Ag2Co2AlGaO6 (Pmm2)

Ag2Co2AlGaO6 was derived from AgCoGaO3 (Pmn21; itself made from Cu2CoO3 by substitution) by replacing 50% of the Ga by Al in an ordered pattern.

The geometry is from PBE (420 eV cutoff) under symmetry constraints. Single-point runs followed with r2SCAN. Values from the machine-learned potential CHGNet 0.3.0 follow a separate relaxation.

Computing times, on virtual CPUs of a shared Intel Xeon (Granite Rapids) server
Method | k-points | One run
PBE | 8×9×3 | 1.7 min on 6 CPUs
r2SCAN | 8×9×3 | 6.3 min on 2 CPUs
HSE06 | 4×5×2 | 3.3 min on 8 CPUs
CHGNet 0.3.0 | n/a | under 1 s on 1 CPU
One run is the wall time to compute the 12-atom cell from scratch, at fixed geometry with those k-points, plus any analysis of its bands, orbitals and charges, which differs between methods.

A machine-learned potential finds that this structure, once disturbed, distorts and gains at least 8 meV per atom. PBE often misses the gap of magnetic compounds like this one. Bulk Ag2Co2AlGaO6 was computed with parallel spins. At its relaxed geometry under PBE, the lower of two antiparallel starts ends about 85 meV per magnetic atom lower, so the moment, gap and stability given are not the ground state's.

Property | Method and value
Formation energy (eV/atom) | PBE gives −1.084
Spin moment per atom (μB) | PBE gives 0.51, r2SCAN gives 0.50
Volume per atom (Å³) | PBE gives 11.69, CHGNet 0.3.0 gives 12.10
Bulk modulus (GPa) | CHGNet 0.3.0 gives 69

It has no band gap in PBE, and the states at the Fermi level are mainly Co d.

At 0 K, CHGNet 0.3.0 finds it unstable, with imaginary vibration in a supercell of 48 atoms (down to 54i cm⁻¹).

The crystal is orthorhombic (Pmm2). Its primitive cell in POSCAR format:
Ag2Co2AlGaO6
1.0
3.8458 0 0
0 3.3523 -0.0002
0 0.0006 10.8772
O Co Al Ga Ag
6 2 1 1 2
Direct
0 0.75 0.8166
0 0.25 0.1135
0.5 0.75 0.6221
0.5 0.25 0.3259
0.5 0.75 0.0618
0 0.25 0.58
0.5 0.25 0.5013
0 0.75 0.9904
0 0.75 0.6507
0.5 0.25 0.1512
0 0.75 0.3472
0.5 0.25 0.8394